Crystal record: SnGe4 (I-4m2)

The starting structure is that of Ge (Fd-3m), with 1/5 of the Ge replaced by Sn in one ordered arrangement.

VASP relaxed the cell in PBE, with PBE PAW potentials (Ge_d, Sn_d), a 500 eV cutoff, Gaussian smearing of 0.1 eV. A copy was also relaxed with the machine-learned potential SevenNet-l3i5.

Computing times, on virtual CPUs of a shared server
Method | k-points | One run
PBE (VASP) | 7×7×7 | 5.3 min on 2 CPUs
SCAN (VASP) | 7×7×7 | 10 min on 1 CPU
SevenNet-l3i5 | n/a | under 1 s on 1 CPU
One run is the wall time to compute the 10-atom cell from scratch, at fixed geometry with those k-points, plus any analysis of its bands, orbitals and charges, which differs between methods.

The density of states is a broadened average over interpolated bands, and can be 20% or more from the value at the Fermi level itself. The k-mesh alone can make changes of about 3% in the density of states, so its trend here is hardly resolved.

The crystal is tetragonal (I-4m2). Its primitive cell in extended XYZ format, in Å:
10
Lattice="-4.2036 0 0 0 0 -4.2036 -2.1018 -14.8729 2.1018" pbc="T T T"
Ge -4.204 -2.815 0
Ge -2.102 -4.215 0
Ge -4.204 -7.436 -2.102
Ge -2.102 -10.658 0
Ge -2.102 -12.058 -2.102
Ge -4.204 -13.467 -2.102
Ge -2.102 0 -2.102
Ge -4.204 -1.406 -2.102
Sn -2.102 -5.832 -2.102
Sn -4.204 -9.041 0

Property | Method and value
Formation energy (eV/atom) | PBE gives 0.037, SevenNet-l3i5 gives 0.016
Volume per atom (Å³) | PBE gives 26.28, SevenNet-l3i5 gives 25.82
Bulk modulus (GPa) | SevenNet-l3i5 gives 56
Density of states at E_F (states/eV per atom) | PBE gives 0.07

It has no band gap in PBE, and the states at the Fermi level are mainly Ge p and Ge s.

At 0 K, SevenNet-l3i5 finds no imaginary vibration in a supercell of 40 atoms. In PBE it is unstable against its elements.